Relaxed structures: InAlS2

In InAlS2, every In atom was replaced by Na, Ag or Tl. Each began in the structure of InAlS2, and the atoms and the lattice relaxed within its symmetry.

InAlS2 (C2/c), relaxed in r2SCAN (our DFT code):
{"group": "C2/c", "cell": {"a": 9.934, "b": 8.328, "c": 5.879, "beta": 125.26}, "sites": [["Al", "4e", 0, 0.4894, 0.25], ["In", "4e", 0, 0.0778, 0.75], ["S", "8f", 0.1478, 0.3522, 0.1335]]}

InAlS2 (C2/c), relaxed in LDA (GPAW):
{"group": "C2/c", "cell": {"a": 9.625, "b": 7.833, "c": 5.845, "beta": 126.98}, "sites": [["Al", "4e", 0, 0.489, 0.75], ["In", "4e", 0, 0.058, 0.25], ["S", "8f", 0.1576, 0.3445, 0.1664]]}

NaAlS2 (C2/c), relaxed in LDA (GPAW):
{"group": "C2/c", "cell": {"a": 8.192, "b": 8.196, "c": 5.935, "beta": 126.76}, "sites": [["Al", "4e", 0, 0.4822, 0.75], ["Na", "4e", 0, 0.0972, 0.25], ["S", "8f", 0.195, 0.3644, 0.1782]]}

AgAlS2 (C2/c), relaxed in r2SCAN (our DFT code):
{"group": "C2/c", "cell": {"a": 8.605, "b": 9.117, "c": 5.827, "beta": 132.61}, "sites": [["Ag", "4e", 0, 0.0002, 0.75], ["Al", "4e", 0, 0.5, 0.75], ["S", "8f", 0.1951, 0.3656, 0.195]]}

AgAlS2 (started in C2/c), relaxed in PBEsol (our DFT code) (doubtful: it relaxed to a cell whose proportions differ from the given one's by over 8%):
{"group": "Ibam", "cell": {"a": 6.022, "b": 9.377, "c": 5.765}, "sites": [["Ag", "4a", 0, 0, 0.25], ["Al", "4b", 0, 0.5, 0.25], ["S", "8j", 0.1997, 0.3623, 0]]}

AgAlS2 (started in C2/c), relaxed in LDA (GPAW):
{"group": "Ibam", "cell": {"a": 5.974, "b": 8.954, "c": 5.721}, "sites": [["Ag", "4a", 0, 0, 0.25], ["Al", "4b", 0, 0.5, 0.25], ["S", "8j", 0.2012, 0.357, 0.5]]}

AgAlS2 (C2/c), relaxed in HSE06 (our DFT code) (doubtful: it relaxed to a cell whose proportions differ from the given one's by over 8%):
{"group": "C2/c", "cell": {"a": 8.517, "b": 10.242, "c": 5.818, "beta": 133.05}, "sites": [["Ag", "4e", 0, 0.0003, 0.75], ["Al", "4e", 0, 0.4999, 0.75], ["S", "8f", 0.1949, 0.3779, 0.1949]]}

TlAlS2 (C2/c), relaxed in r2SCAN (our DFT code):
{"group": "C2/c", "cell": {"a": 9.893, "b": 8.561, "c": 5.974, "beta": 125.73}, "sites": [["Al", "4e", 0, 0.4919, 0.75], ["S", "8f", 0.1502, 0.359, 0.1529], ["Tl", "4e", 0, 0.0804, 0.25]]}

TlAlS2 (C2/c), relaxed in PBEsol (our DFT code):
{"group": "C2/c", "cell": {"a": 9.762, "b": 8.147, "c": 5.992, "beta": 126.61}, "sites": [["Al", "4e", 0, 0.4922, 0.75], ["S", "8f", 0.1548, 0.3518, 0.1573], ["Tl", "4e", 0, 0.0627, 0.25]]}

TlAlS2 (C2/c), relaxed in LDA (GPAW) (doubtful: it relaxed to a cell whose proportions differ from the given one's by over 8%):
{"group": "C2/c", "cell": {"a": 9.649, "b": 7.731, "c": 5.99, "beta": 127.62}, "sites": [["Al", "4e", 0, 0.4939, 0.75], ["S", "8f", 0.1576, 0.3446, 0.1598], ["Tl", "4e", 0, 0.0365, 0.25]]}

TlAlS2 (C2/c), relaxed in HSE06 (our DFT code) (doubtful: it relaxed to a cell whose proportions differ from the given one's by over 8%):
{"group": "C2/c", "cell": {"a": 9.924, "b": 9.286, "c": 5.912, "beta": 124.68}, "sites": [["Al", "4e", 0, 0.4921, 0.75], ["S", "8f", 0.148, 0.3695, 0.1501], ["Tl", "4e", 0, 0.1117, 0.25]]}

NaAlS2 (C2/c), held on the lattice of InAlS2, relaxed in r2SCAN (our DFT code):
{"group": "C2/c", "cell": {"a": 9.936, "b": 8.331, "c": 5.878, "beta": 125.26}, "sites": [["Al", "4e", 0, 0.491, 0.25], ["Na", "4e", 0, 0.1173, 0.75], ["S", "8f", 0.1574, 0.3607, 0.1469]]}

NaAlS2 (C2/c), held on the lattice of InAlS2, relaxed in PBEsol (our DFT code):
{"group": "C2/c", "cell": {"a": 9.815, "b": 8.059, "c": 5.886, "beta": 126.78}, "sites": [["Al", "4e", 0, 0.4912, 0.25], ["Na", "4e", 0, 0.1006, 0.75], ["S", "8f", 0.1628, 0.3554, 0.156]]}

NaAlS2 (C2/c), held on the lattice of InAlS2, relaxed in LDA (GPAW):
{"group": "C2/c", "cell": {"a": 9.627, "b": 7.832, "c": 5.845, "beta": 126.99}, "sites": [["Al", "4e", 0, 0.4912, 0.75], ["Na", "4e", 0, 0.0897, 0.25], ["S", "8f", 0.1654, 0.351, 0.1705]]}

NaAlS2 (C2/c), held on the lattice of InAlS2, relaxed in HSE06 (our DFT code):
{"group": "C2/c", "cell": {"a": 9.985, "b": 8.516, "c": 5.89, "beta": 124.73}, "sites": [["Al", "4e", 0, 0.4902, 0.25], ["Na", "4e", 0, 0.129, 0.75], ["S", "8f", 0.1555, 0.3647, 0.1421]]}
